Relaxed structures: AgHg2InS4

One point defect at a time was put into AgHg2InS4: Hg vacancy; O interstitial; Kr interstitial. The perfect cell has 32 atoms. Its lattice was held, and the atoms relaxed.

A neutral Hg vacancy in AgHg2InS4 (I-42m), 32-atom cell, relaxed in r2SCAN:
{"group": "I-4", "cell": {"a": 8.361, "c": 23.184}, "sites": [["Ag", "8g", 0.2419, 0.7506, 0.1204], ["Hg", "2b", 0, 0, 0.5], ["Hg", "2c", 0, 0.5, 0.25], ["Hg", "2d", 0, 0.5, 0.75], ["Hg", "4e", 0, 0, 0.2516], ["Hg", "4f", 0, 0.5, 0.0155], ["In", "8g", 0.2461, 0.2471, 0.121], ["S", "8g", 0.0029, 0.2557, 0.5629], ["S", "8g", 0.0036, 0.7511, 0.8147], ["S", "8g", 0.0046, 0.7486, 0.3167], ["S", "8g", 0.0062, 0.231, 0.0598]]}

A neutral Hg vacancy in AgHg2InS4 (I-42m), 32-atom cell, relaxed in PBEsol:
{"group": "I-4", "cell": {"a": 8.257, "c": 23.096}, "sites": [["Ag", "8g", 0.2407, 0.7511, 0.121], ["Hg", "2b", 0, 0, 0.5], ["Hg", "2c", 0, 0.5, 0.25], ["Hg", "2d", 0, 0.5, 0.75], ["Hg", "4e", 0, 0, 0.2514], ["Hg", "4f", 0, 0.5, 0.0121], ["In", "8g", 0.2444, 0.2483, 0.121], ["S", "8g", 0.0003, 0.7486, 0.3166], ["S", "8g", 0.0005, 0.745, 0.5633], ["S", "8g", 0.0007, 0.751, 0.8149], ["S", "8g", 0.0028, 0.2309, 0.0593]]}

A neutral O interstitial in AgHg2InS4 (I-42m), 32-atom cell, relaxed in r2SCAN:
33
Lattice="5.9121 5.9121 0 -5.9121 5.9121 0 5.9121 0 11.5921" pbc="T T T"
In 2.995 3.003 0.026
Ag -0.398 5.497 0.009
Ag 5.852 5.916 0.059
O 1.471 7.831 0.221
S 1.506 1.539 1.39
S 4.573 4.255 1.464
S -1.682 4.093 1.635
S 1.153 7.029 1.563
Hg 3.223 6.017 2.617
Hg -2.802 6.039 2.783
Hg 0.291 2.892 3.164
Hg 0.276 8.733 3.203
S 1.476 4.688 4.376
S 4.48 7.38 4.398
S 1.492 10.531 4.395
S -1.556 7.407 4.51
Ag 3.036 9.007 5.712
Ag 2.841 3.113 5.821
In 5.902 5.938 5.841
In -0.096 5.909 5.855
S 1.423 7.491 7.065
S 4.493 4.472 7.233
S 7.318 7.437 7.236
S 4.479 10.35 7.312
Hg 2.981 6.108 8.459
Hg 8.875 6.007 8.645
Hg 6.058 3.013 8.736
Hg 5.957 8.838 8.931
S 1.52 4.652 10.049
S 4.476 1.558 10.14
S 4.376 7.359 10.239
S 7.46 4.498 10.256
In 3.041 3.194 11.294

A neutral O interstitial in AgHg2InS4 (I-42m), 32-atom cell, relaxed in PBEsol:
33
Lattice="5.8383 5.8383 0 -5.8383 5.8383 0 5.8383 0 11.5481" pbc="T T T"
In 2.964 2.978 0.024
Ag -0.414 5.417 0.034
Ag 5.835 5.835 0.027
O 1.592 7.603 0.128
S 1.481 1.502 1.371
S 4.432 4.37 1.448
S 1.093 6.947 1.491
S -1.697 4.117 1.667
Hg 2.992 5.967 2.823
Hg -2.911 5.987 2.925
Hg 0.193 2.904 3.011
Hg 0.109 8.736 2.962
S 1.485 4.486 4.424
S 4.428 7.318 4.396
S 1.457 10.297 4.391
S -1.475 7.331 4.469
Ag 3.033 8.9 5.714
Ag 2.903 2.996 5.835
In -0.048 5.829 5.835
In 5.844 5.862 5.815
S 1.492 7.386 7.032
S 4.41 4.428 7.213
S 7.29 7.325 7.209
S 4.398 10.242 7.29
Hg 2.959 6.041 8.541
Hg 5.993 2.977 8.598
Hg 8.747 5.922 8.733
Hg 5.894 8.745 8.783
S 1.502 4.565 10.034
S 4.515 1.519 10.075
S 7.301 4.427 10.22
S 4.393 7.288 10.224
In 3.096 3.148 11.238

A neutral Kr interstitial in AgHg2InS4 (I-42m), 32-atom cell, relaxed in r2SCAN:
33
Lattice="5.9121 5.9121 0 -5.9121 5.9121 0 5.9121 0 11.5921" pbc="T T T"
In 2.891 2.892 0.085
Ag 5.945 5.896 0.097
In -2.691 3.178 0.184
S -1.158 4.746 1.382
S 1.494 1.475 1.529
S 4.363 4.382 1.456
S 2.415 8.321 2.411
Hg -0.084 2.989 2.934
Hg 0.02 8.898 2.928
Hg -2.924 5.824 2.965
Hg 2.985 5.942 2.999
S 1.546 4.428 4.422
S -1.43 7.421 4.417
S 4.628 7.404 4.592
S 1.49 10.491 4.595
In 0.049 5.908 5.691
Ag 3.162 9.045 5.841
Ag 3.138 3.074 5.934
In 6.071 6.039 6.022
S 1.478 7.44 7.034
S 4.598 10.529 7.313
S 4.472 4.688 7.404
S 7.527 7.503 7.396
Hg 5.611 2.656 8.408
Hg 5.726 8.72 8.703
Hg 2.312 5.906 8.762
Hg 8.811 5.84 8.859
S 7.469 4.031 9.937
S 4.109 7.36 10.057
S 4.415 1.499 10.318
S 1.45 4.253 10.348
Ag 5.134 5.021 10.269
Kr 6.97 6.876 11.584

A neutral Kr interstitial in AgHg2InS4 (I-42m), 32-atom cell, relaxed in PBEsol:
33
Lattice="5.8383 5.8383 0 -5.8383 5.8383 0 5.8383 0 11.5481" pbc="T T T"
Kr 1.046 6.849 0.02
In 2.837 2.832 0.072
Ag 5.819 5.812 0.103
In -2.678 3.162 0.177
S 4.315 4.315 1.448
S -1.131 4.712 1.4
S 1.424 1.427 1.508
S 2.407 8.249 2.426
Hg -0.067 2.955 2.932
Hg -2.894 5.773 2.938
Hg 2.966 5.868 2.963
Hg 0.022 8.793 2.954
S 1.515 4.384 4.39
S -1.453 7.345 4.393
S 4.524 7.328 4.566
S 1.481 10.356 4.566
In 0.006 5.836 5.69
Ag 3.013 3.008 5.843
Ag 3.044 8.884 5.822
In 5.97 5.97 5.99
S 1.462 7.32 7.027
S 4.438 4.48 7.295
S 4.481 10.318 7.256
S 7.429 7.428 7.352
Hg 5.655 2.594 8.528
Hg 2.549 5.71 8.573
Hg 5.757 8.704 8.747
Hg 8.724 5.777 8.757
S 7.332 4.059 9.939
S 4.085 7.295 9.974
S 4.328 1.443 10.298
S 1.432 4.307 10.296
Ag 5.042 4.999 10.375
